Computed properties of Be5NbO6 (C2/m)

This crystal was modelled from Mg5VO6 (C2/m) by replacing V by Nb, then replacing Mg by Be.

Method
We optimised the atoms and lattice with plane-wave r2SCAN in our DFT code, keeping the symmetry. For comparison we relaxed it with the hybrid HSE06 (our DFT code), PBEsol (our DFT code) and the machine-learned potential SevenNet-l3i5.

Computing times, on virtual CPUs of a shared AMD EPYC server
Method | k-points | One run
r2SCAN (our DFT code) | 8×8×7 | 55 s on 1 CPU
PBEsol (our DFT code) | 8×8×7 | 36 s on 1 CPU
r2SCAN+D3(BJ)-ATM (our DFT code) | 8×8×7 | 30 s on 1 CPU
MS-PBEl (VASP) | 8×8×7 | not given
HISS (our DFT code) | 8×8×7 | 71 s on 4 CPUs
HSE06 (our DFT code) | 8×8×7 | 54 s on 4 CPUs
SevenNet-l3i5 | n/a | under 1 s on 1 CPU
One run is the wall time to compute the 12-atom cell from scratch, at fixed geometry with those k-points, plus any analysis of its bands, orbitals and charges, which differs between methods.

A machine-learned potential finds that this structure, once disturbed, distorts and gains at least 304 meV per atom. HSE06 tends to make a metal's bands too wide and its moments too large, so a GGA is often nearer to measurement. The density of states is a broadened average over interpolated bands, and can be 20% or more from the value at the Fermi level itself. A review of the runs doubts the band gap and density of states, as a missing or small moment may come from starting with too little spin, or none.

Structure
Monoclinic, C2/m (No. 12), with a = 4.544 Å, b = 9.570 Å, c = 4.481 Å, β = 103.3°
O 4i (0.189, 0, 0.765), 8j (0.278, 0.199, 0.253)
Be 2a (0, 0, 0), 4g (0, 0.277, 0), 4h (0, 0.190, 1/2)
Nb 2d (0, 1/2, 1/2)

Properties
Property | Method and value
Formation energy (eV/atom) | r2SCAN gives −2.000, HSE06 gives −1.883, PBEsol gives −1.910, SevenNet-l3i5 gives −1.846
Volume per atom (Å³) | r2SCAN gives 7.90, HSE06 gives 7.87, PBEsol gives 7.59, SevenNet-l3i5 gives 8.13
Density of states within 0.4 eV of E_F (states/eV per atom) | r2SCAN gives 0.30, HSE06 gives 0.21, PBEsol gives 0.35
Highest phonon at Γ (cm⁻¹) | r2SCAN gives 1163, PBEsol gives 999, SevenNet-l3i5 gives 1143

It has no band gap in r2SCAN, and the states at the Fermi level are mainly Nb d. It has none in HISS or HSE06 either. PBEsol+DMFT in the program w2dynamics has no result, as its moments came out too far above those with which the cell was relaxed.

Stability
At 0 K, r2SCAN finds it unstable, with imaginary vibration at the zone centre (down to 437i cm⁻¹).